Monoclinic Ba4In4AsP3 from first principles

Ba4In4AsP3 was derived from BaInP (Pnma) by replacing 25% of the P by As in an ordered pattern.

How was it computed?
We optimised the atoms and lattice with plane-wave r2SCAN in VASP, keeping the symmetry. We then ran the hybrid HSE06 (VASP) on the result. For comparison we relaxed it with PBEsol (VASP) and the machine-learned potential SevenNet-0.

Computing times, on virtual CPUs of a shared Intel Xeon server
Method | k-points | One run
r2SCAN (VASP) | 4×7×4 | 3.5 min on 12 CPUs
PBEsol (VASP) | 4×7×4 | 3 min on 8 CPUs
rMS-RPBEl (VASP) | 4×7×4 | 7.6 min on 6 CPUs
HSE06 (VASP) | 4×6×4 | 31 min on 16 CPUs
SevenNet-0 | n/a | under 1 s on 1 CPU
One run is the wall time to compute the 12-atom cell from scratch, at fixed geometry with those k-points, plus any analysis of its bands, orbitals and charges, which differs between methods. HSE06 (VASP) takes its exact exchange from every second k-point along each axis.

The formation energy's elemental references include orthorhombic P. HSE06 tends to make a metal's bands too wide and its moments too large, so a GGA is often nearer to measurement. The density of states is a broadened average over interpolated bands, and can be 20% or more from the value at the Fermi level itself. The k-mesh alone can make changes of about 3% in the density of states, so its trend here is hardly resolved.

Where are the atoms?
The crystal is monoclinic (Pm). Its primitive cell in POSCAR format:
Ba4In4AsP3
1.0
7.7644 0 0.0302
0 5.0407 0
0.0372 0 9.4608
As P In Ba
1 3 4 4
Direct
0.6574 0.25 0.3226
0.3414 0.75 0.6807
0.8408 0.75 0.8197
0.1585 0.25 0.1785
0.997 0.25 0.4217
0.011 0.75 0.5809
0.5084 0.75 0.9194
0.4864 0.25 0.0761
0.6314 0.25 0.6642
0.3652 0.75 0.3405
0.8716 0.75 0.1573
0.131 0.25 0.8383

What is known of its stability?
At 0 K, SevenNet-0 finds no imaginary vibration in a supercell of 48 atoms.

What does the calculation predict?
Property | r2SCAN | HSE06 | PBEsol | SevenNet-0
Formation energy (eV/atom) | −0.968 | n/a | −0.801 | −0.802
Volume per atom (Å³) | 30.86 | n/a | 29.57 | 32.04
Bulk modulus (GPa) | n/a | n/a | n/a | 33
Density of states within 0.4 eV of E_F (states/eV per atom) | 0.18 | 0.13 | 0.21 | n/a

It has no band gap in r2SCAN. It has none in HSE06 either.